Ca3RuCrO6 (C2/c)

The starting structure is that of Ca3CuRhO6 (C2/c), with Cu replaced by Cr, and Rh replaced by Ru.

Method
VASP relaxed the atoms and the lattice in PBE+U, with PBE PAW potentials (O, Ca_pv, Cr_pv, Ru_pv), a 520 eV cutoff, Gaussian smearing of 0.05 eV, U = 3.7 eV on Cr d and 4×4×4 k-points along the computed cell's own vectors. r2SCAN was run once at that geometry, with no U, from the same starting spins. Its potential for Cr has the 3p shell in the core. The spins are collinear and spin–orbit coupling is left out, so no moment has an orbital part. An atom's moment is the part within a sphere round it, so the atoms' moments needn't add up to the cell's. In a test, such moments on V to Ni lay typically 0.2 to 0.4 μB from measured ordered moments. In a test, a search of spin orders like the one below ended with antiparallel spins for three in four known antiferromagnets, and with parallel ones for seven in eight ferromagnets.

Computing times, on virtual CPUs of a shared server
Method | k-points | Work | Runs | Total CPU time
PBE+U (VASP) | 4×4×4 | 1 cell of 22 atoms, relaxed | 9 | 6.5 h
r2SCAN (VASP) | 4×4×4 | 1 cell of 22 atoms, fixed geometry | 1 | 68 min
A total includes any relaxation, mostly from another method's geometry, and further runs for band edges, spin states, other properties or references, whose cells and meshes can differ.

In a metal, r2SCAN tends to overstate moments. The PBE+U formation energy is against the pure elements, each relaxed by the same method but with no U on Cr. It includes the fitted corrections of Wang et al. (2021) that the Materials Project uses: −0.687 eV for each O and −1.999 eV for each Cr. In a test on known compounds, such values lay typically 0.05 eV per atom from measured enthalpies, and over 0.18 in one case of ten. It doesn't show whether the crystal is stable against other compounds.

Structure
The crystal is monoclinic (C2/c). Its 22-atom cell in POSCAR format:
Ca3RuCrO6
1.0
4.515 -4.6925 -0.0559
4.515 4.6925 -0.0559
-0.119 0 6.487
O Ca Cr Ru
12 6 2 2
Direct
0.2076 0.0658 0.9261
0.5354 0.9069 0.7033
0.0658 0.2076 0.4261
0.9342 0.7924 0.5739
0.2937 0.5941 0.4541
0.5941 0.2937 0.9541
0.9069 0.5354 0.2033
0.7924 0.9342 0.0739
0.4646 0.0931 0.2967
0.4059 0.7063 0.0459
0.7063 0.4059 0.5459
0.0931 0.4646 0.7967
0.3861 0.2396 0.6199
0.2396 0.3861 0.1199
0.8973 0.1027 0.75
0.6139 0.7604 0.3801
0.1027 0.8973 0.25
0.7604 0.6139 0.8801
0.7161 0.2839 0.25
0.2839 0.7161 0.75
0.5 0 0
0 0.5 0.5

Spin moments in μB, in the same order of atoms:
PBE+U: −0.06 −0.06 −0.06 −0.06 −0.08 −0.08 −0.06 −0.06 −0.06 −0.08 −0.08 −0.06 0.01 0.01 0.00 0.01 0.00 0.01 3.52 3.52 −1.22 −1.22
r2SCAN: −0.04 −0.04 −0.04 −0.04 −0.08 −0.08 −0.04 −0.04 −0.04 −0.08 −0.08 −0.04 0.02 0.02 0.00 0.02 0.00 0.02 3.38 3.38 −1.19 −1.19

Results
Net spin moment of the 22-atom cell: PBE+U gives 4.00 μB, r2SCAN gives 4.00 μB
Formation energy: PBE+U gives −2.579 eV/atom
Volume: PBE+U gives 12.49 Å³ per atom

In PBE+U the state given has antiparallel spins that don't cancel, and no gap or one of under 0.1 eV. Its spins started with sizes of 4 μB on Cr and 2 μB on Ru. The crystal was first relaxed from a start with parallel spins, and two other patterns of signs were then tried at that geometry. The lower lay 112 meV per atom of Cr or Ru below the first state, so it was relaxed in its turn and is the one given. The first had parallel spins, with a net moment of 9.51 μB for this cell. An order that wasn't tried may lie lower. The relaxation kept the symmetry of the atoms and their starting spins. Any distortions of under 0.02 Å were then averaged out.